Relaxed structures: AgAlSiO4

In AgAlSiO4, every Ag atom was replaced by Na, Cu or Au. Each began in the structure of AgAlSiO4, and the atoms and the lattice relaxed within its symmetry.

AgAlSiO4 (I-4), relaxed in PBEsol (VASP):
{"group": "I-4", "cell": {"a": 4.955, "c": 7.657}, "sites": [["Ag", "2a", 0, 0, 0], ["Al", "2b", 0, 0, 0.5], ["O", "8g", 0.1325, 0.2633, 0.6281], ["Si", "2d", 0, 0.5, 0.75]]}

AgAlSiO4 (I-4), relaxed in HSEsol (VASP):
{"group": "I-4", "cell": {"a": 4.949, "c": 7.596}, "sites": [["Ag", "2a", 0, 0, 0], ["Al", "2b", 0, 0, 0.5], ["O", "8g", 0.1272, 0.2637, 0.6279], ["Si", "2d", 0, 0.5, 0.75]]}

AgAlSiO4 (I-4), relaxed in LDA (SIESTA):
{"group": "I-4", "cell": {"a": 4.882, "c": 7.583}, "sites": [["Ag", "2a", 0, 0, 0], ["Al", "2b", 0, 0, 0.5], ["O", "8g", 0.1391, 0.261, 0.6301], ["Si", "2d", 0, 0.5, 0.75]]}

NaAlSiO4 (I-4), relaxed in HSEsol (VASP):
{"group": "I-4", "cell": {"a": 4.973, "c": 7.472}, "sites": [["Al", "2b", 0, 0, 0.5], ["Na", "2a", 0, 0, 0], ["O", "8g", 0.1281, 0.2646, 0.6274], ["Si", "2d", 0, 0.5, 0.75]]}

CuAlSiO4 (I-4), relaxed in r2SCAN (VASP):
{"group": "I-4", "cell": {"a": 4.645, "c": 7.761}, "sites": [["Al", "2b", 0, 0, 0.5], ["Cu", "2a", 0, 0, 0], ["O", "8g", 0.1632, 0.2678, 0.6265], ["Si", "2d", 0, 0.5, 0.75]]}

CuAlSiO4 (I-4), relaxed in HSEsol (VASP):
{"group": "I-4", "cell": {"a": 4.627, "c": 7.718}, "sites": [["Al", "2b", 0, 0, 0.5], ["Cu", "2a", 0, 0, 0], ["O", "8g", 0.1633, 0.2682, 0.6263], ["Si", "2d", 0, 0.5, 0.75]]}

AuAlSiO4 (I-4), unstable to distortion according to a learned potential, relaxed in HSEsol (VASP):
{"group": "I-4", "cell": {"a": 4.928, "c": 7.695}, "sites": [["Al", "2b", 0, 0, 0.5], ["Au", "2a", 0, 0, 0], ["O", "8g", 0.127, 0.2637, 0.6278], ["Si", "2d", 0, 0.5, 0.75]]}

AuAlSiO4 (I-4), unstable to distortion according to a learned potential, relaxed in LDA (SIESTA):
{"group": "I-4", "cell": {"a": 4.864, "c": 7.709}, "sites": [["Al", "2b", 0, 0, 0.5], ["Au", "2a", 0, 0, 0], ["O", "8g", 0.1372, 0.2596, 0.6309], ["Si", "2d", 0, 0.5, 0.75]]}

NaAlSiO4 (I-4), held on the lattice of AgAlSiO4, relaxed in PBEsol (VASP):
{"group": "I-4", "cell": {"a": 4.955, "c": 7.657}, "sites": [["Al", "2b", 0, 0, 0.5], ["Na", "2a", 0, 0, 0], ["O", "8g", 0.1316, 0.264, 0.6279], ["Si", "2d", 0, 0.5, 0.75]]}

NaAlSiO4 (I-4), held on the lattice of AgAlSiO4, relaxed in HSEsol (VASP):
{"group": "I-4", "cell": {"a": 4.949, "c": 7.597}, "sites": [["Al", "2b", 0, 0, 0.5], ["Na", "2a", 0, 0, 0], ["O", "8g", 0.1271, 0.2643, 0.6277], ["Si", "2d", 0, 0.5, 0.75]]}
